Relaxed structures: InAlO3

Biaxial strain was applied to InAlO3 in the (10-10) plane. Positive strain is tensile. Indices refer to the conventional cell of the ordered crystal (R3m). The atoms and the rest of the lattice relaxed, so that the only stress is the imposed one.

InAlO3 (R3m), -0.75% biaxial strain in the (10-10) plane, relaxed in PBE (VASP):
{"group": "Cm", "cell": {"a": 5.715, "b": 3.252, "c": 6.303, "beta": 107.69}, "sites": [["Al", "2a", 0.3072, 0, 0.9186], ["In", "2a", 0.306, 0.5, 0.4211], ["O", "2a", 0.1988, 0, 0.6023], ["O", "2a", 0.4107, 0, 0.2332], ["O", "2a", 0.4743, 0.5, 0.9158]]}

InAlO3 (R3m), -1.5% biaxial strain in the (10-10) plane, relaxed in PBE (VASP):
{"group": "Cm", "cell": {"a": 5.756, "b": 3.227, "c": 6.267, "beta": 108.03}, "sites": [["Al", "2a", 0.3082, 0, 0.9185], ["In", "2a", 0.3051, 0.5, 0.4213], ["O", "2a", 0.1968, 0, 0.6019], ["O", "2a", 0.4104, 0, 0.2336], ["O", "2a", 0.4766, 0.5, 0.9157]]}

InAlO3 (R3m), -2.25% biaxial strain in the (10-10) plane, relaxed in PBE (VASP):
{"group": "Cm", "cell": {"a": 5.797, "b": 3.203, "c": 6.232, "beta": 108.38}, "sites": [["Al", "2a", 0.3092, 0, 0.9185], ["In", "2a", 0.3042, 0.5, 0.4215], ["O", "2a", 0.1947, 0, 0.6015], ["O", "2a", 0.4102, 0, 0.234], ["O", "2a", 0.4787, 0.5, 0.9155]]}

InAlO3 (R3m), -2.25% biaxial strain in the (10-10) plane, other dimensions held, relaxed in PBE (VASP):
{"group": "Cm", "cell": {"a": 5.675, "b": 3.203, "c": 6.209, "beta": 107.74}, "sites": [["Al", "2a", 0.3077, 0, 0.9185], ["In", "2a", 0.3054, 0.5, 0.4209], ["O", "2a", 0.1974, 0, 0.6025], ["O", "2a", 0.4107, 0, 0.2331], ["O", "2a", 0.4758, 0.5, 0.916]]}
